Relaxed structures: VNi3Si2

In VNi3Si2, every V atom was replaced by Ti, Fe or Pt. Each began in the structure of VNi3Si2, and the atoms and the lattice relaxed within its symmetry.

VNi3Si2 (P-6m2), unstable to distortion according to a learned potential, relaxed in MS0 (VASP):
{"group": "P-6m2", "cell": {"a": 4.026, "c": 4.852}, "sites": [["Ni", "1c", "1/3", "2/3", 0], ["Ni", "2g", 0, 0, 0.249], ["Si", "1d", "1/3", "2/3", 0.5], ["Si", "1e", "2/3", "1/3", 0], ["V", "1f", "2/3", "1/3", 0.5]]}

TiNi3Si2 (P-6m2), spin-polarized, unstable to distortion according to a learned potential, relaxed in PBEsol (VASP):
{"group": "P-6m2", "cell": {"a": 4.09, "c": 4.937}, "sites": [["Ni", "1c", "1/3", "2/3", 0], ["Ni", "2g", 0, 0, 0.249], ["Si", "1d", "1/3", "2/3", 0.5], ["Si", "1e", "2/3", "1/3", 0], ["Ti", "1f", "2/3", "1/3", 0.5]]}

FeNi3Si2 (P-6m2), spin-polarized, unstable to distortion according to a learned potential, relaxed in PBEsol (VASP):
{"group": "P-6m2", "cell": {"a": 3.895, "c": 4.865}, "sites": [["Fe", "1f", "2/3", "1/3", 0.5], ["Ni", "1c", "1/3", "2/3", 0], ["Ni", "2g", 0, 0, 0.2503], ["Si", "1d", "1/3", "2/3", 0.5], ["Si", "1e", "2/3", "1/3", 0]]}

PtNi3Si2 (P-6m2), unstable to distortion according to a learned potential, relaxed in PBEsol (VASP):
{"group": "P-6m2", "cell": {"a": 3.996, "c": 5.118}, "sites": [["Ni", "1c", "1/3", "2/3", 0], ["Ni", "2g", 0, 0, 0.2376], ["Pt", "1f", "2/3", "1/3", 0.5], ["Si", "1d", "1/3", "2/3", 0.5], ["Si", "1e", "2/3", "1/3", 0]]}

PtNi3Si2 (P-6m2), unstable to distortion according to a learned potential, relaxed in MS0 (VASP):
{"group": "P-6m2", "cell": {"a": 3.978, "c": 5.115}, "sites": [["Ni", "1c", "1/3", "2/3", 0], ["Ni", "2g", 0, 0, 0.238], ["Pt", "1f", "2/3", "1/3", 0.5], ["Si", "1d", "1/3", "2/3", 0.5], ["Si", "1e", "2/3", "1/3", 0]]}

TiNi3Si2 (P-6m2), held on the lattice of VNi3Si2, spin-polarized, relaxed in r2SCAN (VASP):
{"group": "P-6m2", "cell": {"a": 4.035, "c": 4.886}, "sites": [["Ni", "1c", "1/3", "2/3", 0], ["Ni", "2g", 0, 0, 0.248], ["Si", "1d", "1/3", "2/3", 0.5], ["Si", "1e", "2/3", "1/3", 0], ["Ti", "1f", "2/3", "1/3", 0.5]]}

TiNi3Si2 (P-6m2), held on the lattice of VNi3Si2, spin-polarized, relaxed in PBEsol (VASP):
{"group": "P-6m2", "cell": {"a": 4.023, "c": 4.877}, "sites": [["Ni", "1c", "1/3", "2/3", 0], ["Ni", "2g", 0, 0, 0.2487], ["Si", "1d", "1/3", "2/3", 0.5], ["Si", "1e", "2/3", "1/3", 0], ["Ti", "1f", "2/3", "1/3", 0.5]]}
